IrCo3Ni (Imm2)

The starting structure is that of Co (Fm-3m), with 1/5 of the Co replaced by Ni and 1/5 of the Co replaced by Ir in one ordered arrangement.

Structure relaxed by PBEsol in the program VASP. Also run on that structure: the hybrid HSE06 (our DFT code) and r2SCAN+SOC (VASP).

Computing times, on virtual CPUs of a shared AMD EPYC server
Method | k-points | One run
PBEsol (VASP) | 12×9×3 | not given
r2SCAN+SOC (VASP) | 12×9×3 | not given
r2SCAN (our DFT code) | 12×9×3 | 2.3 min on 1 CPU
HSE06 (our DFT code) | 11×9×3 | 2.7 min on 12 CPUs
PBEsol+DMFT (w2dynamics) | 14×14×14 | not given
One run is the wall time to compute the 10-atom cell from scratch, at fixed geometry with those k-points, plus any analysis of its bands, orbitals and charges, which differs between methods. DMFT's k-points and times are for primitive cells, which can have fewer atoms, and one run covers its bands and all the iterations of its loop.

HSE06 tends to make a metal's bands too wide and its moments too large, so a GGA is often nearer to measurement. The density of states is a broadened average over interpolated bands, and can be 20% or more from the value at the Fermi level itself. Bulk IrCo3Ni was computed with one antiparallel order, which can lower its symmetry. At its relaxed geometry under PBEsol, the parallel order ends about 20 meV per magnetic atom higher, and no other order was tried. The k-mesh alone can make changes of about 3% in the density of states, so its trend here is hardly resolved.

The crystal is orthorhombic, Imm2 (No. 44), with a = 2.553 Å, b = 3.503 Å, c = 12.474 Å. Its sites are Co 2a (0, 0, 0.0061), 2a (0, 0, 0.6023), 2a (0, 0, 0.7958); Ni 2a (0, 0, 0.1966); Ir 2a (0, 0, 0.3992).

At 0 K, r2SCAN in our DFT code finds no imaginary vibration at the zone centre. In PBEsol it is unstable against its elements.

Property | Method and value
Formation energy (eV/atom) | PBEsol gives 0.038
Volume per atom (Å³) | PBEsol gives 11.16
Density of states within 0.4 eV of E_F (states/eV per atom) | PBEsol gives 1.32, HSE06 gives 0.41, r2SCAN+SOC gives 1.04

It has no band gap in PBEsol, and the states at the Fermi level are mainly Co d. It has none in HSE06 either. Local-orbital PBEsol in the program CP2K has no result, as it didn't converge within the allowed steps. Dynamical mean-field theory (PBEsol+DMFT in w2dynamics; U = 7.3 eV and J = 0.88 eV on Co d; U = 8.5 eV and J = 0.93 eV on Ni d) describes the paramagnet at 600 K. Such results depend on U and J. The paramagnet is a Fermi liquid. It has a mass enhancement of 2.0 and unscreened d moments of up to 0.8 μB.